Relaxed structures: Ga6PAs5

A uniaxial stress strained Ga6PAs5 along [100]. Positive strain is tensile. Indices refer to the conventional cell of the ordered crystal (C2). On the cubic axes of the simpler crystal in which P and As aren't told apart, [100] is of the type <210>. The atoms and the rest of the lattice relaxed, so that the only stress is the imposed one.

Ga6PAs5 (C2), relaxed in PBEsol:
{"group": "C2", "cell": {"a": 12.569, "b": 5.619, "c": 7.952, "beta": 108.44}, "sites": [["As", "2b", 0, 0.2495, 0.5], ["As", "4c", 0.166, 0.7503, 0.3307], ["As", "4c", 0.1667, 0.7502, 0.8356], ["Ga", "4c", 0.0005, 0.0057, 0.756], ["Ga", "4c", 0.1626, 0.4921, 0.0807], ["Ga", "4c", 0.166, 0.5022, 0.5836], ["P", "2a", 0, 0.2493, 0]]}

Ga6PAs5 (C2), +1% uniaxial strain along [100], relaxed in HSE06:
{"group": "C2", "cell": {"a": 12.749, "b": 5.624, "c": 7.991, "beta": 108.78}, "sites": [["As", "2b", 0, 0.2502, 0.5], ["As", "4c", 0.166, 0.7507, 0.3309], ["As", "4c", 0.1667, 0.7507, 0.8355], ["Ga", "4c", 0.0004, 0.0051, 0.7557], ["Ga", "4c", 0.1627, 0.492, 0.0808], ["Ga", "4c", 0.1661, 0.5015, 0.5836], ["P", "2a", 0, 0.2497, 0]]}

Ga6PAs5 (C2), +1% uniaxial strain along [100], relaxed in PBEsol:
{"group": "C2", "cell": {"a": 12.695, "b": 5.598, "c": 7.957, "beta": 108.8}, "sites": [["As", "2b", 0, 0.25, 0.5], ["As", "4c", 0.166, 0.7507, 0.3308], ["As", "4c", 0.1667, 0.7508, 0.8356], ["Ga", "4c", 0.0004, 0.0052, 0.7559], ["Ga", "4c", 0.1626, 0.4917, 0.0806], ["Ga", "4c", 0.1661, 0.5017, 0.5837], ["P", "2a", 0, 0.2497, 0]]}

Ga6PAs5 (C2), +1% uniaxial strain along [100], relaxed in r2SCAN:
{"group": "C2", "cell": {"a": 12.714, "b": 5.608, "c": 7.969, "beta": 108.79}, "sites": [["As", "2b", 0, 0.2502, 0.5], ["As", "4c", 0.166, 0.7507, 0.3309], ["As", "4c", 0.1667, 0.7507, 0.8355], ["Ga", "4c", 0.0004, 0.0051, 0.7557], ["Ga", "4c", 0.1628, 0.4921, 0.0808], ["Ga", "4c", 0.1661, 0.5015, 0.5836], ["P", "2a", 0, 0.2498, 0]]}

Ga6PAs5 (C2), +2% uniaxial strain along [100], relaxed in HSE06:
{"group": "C2", "cell": {"a": 12.875, "b": 5.603, "c": 7.996, "beta": 109.11}, "sites": [["As", "2b", 0, 0.2507, 0.5], ["As", "4c", 0.166, 0.7512, 0.331], ["As", "4c", 0.1667, 0.7512, 0.8355], ["Ga", "4c", 0.0004, 0.0046, 0.7557], ["Ga", "4c", 0.1627, 0.4916, 0.0807], ["Ga", "4c", 0.1661, 0.5011, 0.5837], ["P", "2a", 0, 0.2501, 0]]}

Ga6PAs5 (C2), +2% uniaxial strain along [100], relaxed in PBEsol:
{"group": "C2", "cell": {"a": 12.82, "b": 5.577, "c": 7.963, "beta": 109.13}, "sites": [["As", "2b", 0, 0.2506, 0.5], ["As", "4c", 0.1661, 0.7512, 0.3308], ["As", "4c", 0.1667, 0.7514, 0.8357], ["Ga", "4c", 0.0004, 0.0047, 0.7559], ["Ga", "4c", 0.1626, 0.4912, 0.0806], ["Ga", "4c", 0.1661, 0.5012, 0.5837], ["P", "2a", 0, 0.2501, 0]]}

Ga6PAs5 (C2), +2% uniaxial strain along [100], relaxed in r2SCAN:
{"group": "C2", "cell": {"a": 12.84, "b": 5.588, "c": 7.975, "beta": 109.11}, "sites": [["As", "2b", 0, 0.2507, 0.5], ["As", "4c", 0.166, 0.7511, 0.331], ["As", "4c", 0.1667, 0.7512, 0.8355], ["Ga", "4c", 0.0004, 0.0046, 0.7556], ["Ga", "4c", 0.1627, 0.4916, 0.0807], ["Ga", "4c", 0.1661, 0.5011, 0.5837], ["P", "2a", 0, 0.2501, 0]]}

Ga6PAs5 (C2), +3% uniaxial strain along [100], relaxed in HSE06:
{"group": "C2", "cell": {"a": 13.001, "b": 5.583, "c": 8.001, "beta": 109.4}, "sites": [["As", "2b", 0, 0.2513, 0.5], ["As", "4c", 0.166, 0.7516, 0.331], ["As", "4c", 0.1668, 0.7517, 0.8356], ["Ga", "4c", 0.0004, 0.0041, 0.7556], ["Ga", "4c", 0.1627, 0.4911, 0.0807], ["Ga", "4c", 0.1661, 0.5006, 0.5837], ["P", "2a", 0, 0.2505, 0]]}

Ga6PAs5 (C2), +3% uniaxial strain along [100], relaxed in PBEsol:
{"group": "C2", "cell": {"a": 12.946, "b": 5.555, "c": 7.968, "beta": 109.42}, "sites": [["As", "2b", 0, 0.2512, 0.5], ["As", "4c", 0.1661, 0.7516, 0.3309], ["As", "4c", 0.1668, 0.7519, 0.8357], ["Ga", "4c", 0.0004, 0.0042, 0.7558], ["Ga", "4c", 0.1625, 0.4907, 0.0806], ["Ga", "4c", 0.1661, 0.5007, 0.5838], ["P", "2a", 0, 0.2505, 0]]}

Ga6PAs5 (C2), +3% uniaxial strain along [100], relaxed in r2SCAN:
{"group": "C2", "cell": {"a": 12.966, "b": 5.567, "c": 7.98, "beta": 109.4}, "sites": [["As", "2b", 0, 0.2513, 0.5], ["As", "4c", 0.1661, 0.7515, 0.331], ["As", "4c", 0.1668, 0.7517, 0.8355], ["Ga", "4c", 0.0004, 0.0041, 0.7556], ["Ga", "4c", 0.1627, 0.4912, 0.0807], ["Ga", "4c", 0.1661, 0.5006, 0.5838], ["P", "2a", 0, 0.2505, 0]]}

Ga6PAs5 (C2), +3% uniaxial strain along [100], other dimensions held, relaxed in HSE06:
{"group": "C2", "cell": {"a": 13.001, "b": 5.644, "c": 8.009, "beta": 108.95}, "sites": [["As", "2b", 0, 0.2514, 0.5], ["As", "4c", 0.166, 0.7516, 0.331], ["As", "4c", 0.1668, 0.7517, 0.8355], ["Ga", "4c", 0.0004, 0.0041, 0.7556], ["Ga", "4c", 0.1627, 0.4912, 0.0807], ["Ga", "4c", 0.1661, 0.5005, 0.5837], ["P", "2a", 0, 0.2505, 0]]}

Ga6PAs5 (C2), +3% uniaxial strain along [100], other dimensions held, relaxed in PBEsol:
{"group": "C2", "cell": {"a": 12.946, "b": 5.619, "c": 7.976, "beta": 108.95}, "sites": [["As", "2b", 0, 0.2514, 0.5], ["As", "4c", 0.166, 0.7517, 0.3309], ["As", "4c", 0.1668, 0.7519, 0.8357], ["Ga", "4c", 0.0004, 0.0041, 0.7558], ["Ga", "4c", 0.1625, 0.4908, 0.0806], ["Ga", "4c", 0.1661, 0.5007, 0.5838], ["P", "2a", 0, 0.2505, 0]]}

Ga6PAs5 (C2), +3% uniaxial strain along [100], other dimensions held, relaxed in r2SCAN:
{"group": "C2", "cell": {"a": 12.966, "b": 5.629, "c": 7.987, "beta": 108.95}, "sites": [["As", "2b", 0, 0.2514, 0.5], ["As", "4c", 0.166, 0.7516, 0.331], ["As", "4c", 0.1668, 0.7517, 0.8355], ["Ga", "4c", 0.0004, 0.004, 0.7556], ["Ga", "4c", 0.1627, 0.4912, 0.0807], ["Ga", "4c", 0.1661, 0.5005, 0.5837], ["P", "2a", 0, 0.2505, 0]]}
